Computed properties of BaPb2Te3 (P-3m1)

BaPb2Te3 was built from BaSn2Te3 (P-3m1) by rearranging the Sn and Ba atoms into a pattern of space group P3m1, then replacing Sn by Pb.

How was it computed?
VASP relaxed the cell in HSE06, with PBE PAW potentials (Te_GW, Ba_sv_GW, Pb_d), a 520 eV cutoff, Gaussian smearing of 0.02 eV, 25% exact exchange screened at 0.2 1/Å, and energies, forces and stresses corrected to twice the k-points along each axis by r2SCAN's change. A copy was also relaxed with r2SCAN (VASP) and the machine-learned potential PET-MAD-S 1.6.

Computing times, on virtual CPUs of a shared AMD EPYC server
Method | k-points | One run
HSE06 (VASP) | 4×4×1 | not given
r2SCAN (VASP) | 6×6×1 | not given
HLE17 (VASP) | 6×6×1 | not given
SCAN (GPAW) | 6×6×1 | 14 min on 8 CPUs
B1WC (VASP) | 3×3×1 | not given
PET-MAD-S 1.6 | n/a | under 1 s on 1 CPU
One run is the wall time to compute the 12-atom cell from scratch, at fixed geometry with those k-points, plus any analysis of its bands, orbitals and charges, which differs between methods. Semilocal runs correct the energies, forces and stresses of HSE06 (VASP) for a coarse k-mesh, and a single run's time leaves them out.

Spin-orbit coupling is left out of the properties listed below, though the crystal holds Pb and Te. The HSE06 k-mesh is coarse, which can put its gap about 0.05 eV off.

Where are the atoms?
The crystal is trigonal (P-3m1). Its primitive cell in POSCAR format:
BaPb2Te3
1.0
0 2.3644 -4.0953
0 2.3644 4.0953
23.239 0 0
Pb Ba Te
4 2 6
Direct
0.3333 0.6667 0.1667
0.3333 0.6667 0.6667
0.6667 0.3333 0.3245
0 0 0.0088
0.6667 0.3333 0.8379
0 0 0.4955
0 0 0.2455
0 0 0.7462
0.3333 0.6667 0.4037
0.3333 0.6667 0.9296
0.6667 0.3333 0.0879
0.6667 0.3333 0.5872

What does the calculation predict?
Method | Band gap (eV) | Formation energy (eV/atom) | Volume per atom (Å³) | Bulk modulus (GPa)
HSE06 | 1.64 | −0.971 | 37.50 | n/a
r2SCAN | 1.48 | −1.022 | 37.86 | n/a
PET-MAD-S 1.6 | n/a | −1.041 | 37.67 | 36

In HSE06 the gap is direct; the valence edge is mainly Te p and Pb s; the conduction edge is mainly Pb p and Te s. LDA in the program GPAW disagrees on the band gap, giving 1.05 eV.

What is known of its stability?
At 0 K, PET-MAD-S 1.6 finds no imaginary vibration in a supercell of 48 atoms.